Relaxed structures: In3Ga2AlN6

One point defect at a time was put into In3Ga2AlN6: N vacancy (site 2 of 6); N vacancy (site 4 of 6); Ga-on-In antisite (site 1 of 3). The perfect cell has 36 atoms. Its lattice was held, and the atoms relaxed.

A neutral N vacancy (site 4 of 6) in In3Ga2AlN6 (P3m1), 36-atom cell, spin-polarized, relaxed in PBEsol (VASP):
{"group": "P31m", "cell": {"a": 5.785, "c": 16.441}, "sites": [["Al", "3c", 0, 0.3709, 0.5028], ["Ga", "1a", 0, 0, 0.6544], ["Ga", "2b", "1/3", "2/3", 0.656], ["Ga", "3c", 0, 0.3259, 0.175], ["In", "1a", 0, 0, 0.0039], ["In", "1a", 0, 0, 0.3625], ["In", "2b", "1/3", "2/3", 0.0073], ["In", "2b", "1/3", "2/3", 0.3338], ["In", "3c", 0, 0.333, 0.824], ["N", "1a", 0, 0, 0.1356], ["N", "1a", 0, 0, 0.7709], ["N", "2b", "1/3", "2/3", 0.1406], ["N", "2b", "1/3", "2/3", 0.4694], ["N", "2b", "1/3", "2/3", 0.7715], ["N", "3c", 0, 0.3168, 0.2929], ["N", "3c", 0, 0.3322, 0.6158], ["N", "3c", 0, 0.3356, 0.9538]]}

A neutral Ga-on-In antisite (site 1 of 3) in In3Ga2AlN6 (P3m1), 36-atom cell, relaxed in PBEsol (VASP):
{"group": "P31m", "cell": {"a": 5.785, "c": 16.441}, "sites": [["Al", "3c", 0, 0.3314, 0.5019], ["Ga", "1a", 0, 0, 0.3398], ["Ga", "1a", 0, 0, 0.6559], ["Ga", "2b", "1/3", "2/3", 0.654], ["Ga", "3c", 0, 0.3277, 0.1764], ["In", "1a", 0, 0, 0.0043], ["In", "2b", "1/3", "2/3", 0.0075], ["In", "2b", "1/3", "2/3", 0.3395], ["In", "3c", 0, 0.3348, 0.8233], ["N", "1a", 0, 0, 0.1368], ["N", "1a", 0, 0, 0.4627], ["N", "1a", 0, 0, 0.7736], ["N", "2b", "1/3", "2/3", 0.1414], ["N", "2b", "1/3", "2/3", 0.4716], ["N", "2b", "1/3", "2/3", 0.7719], ["N", "3c", 0, 0.3096, 0.2947], ["N", "3c", 0, 0.3308, 0.6174], ["N", "3c", 0, 0.3356, 0.9547]]}
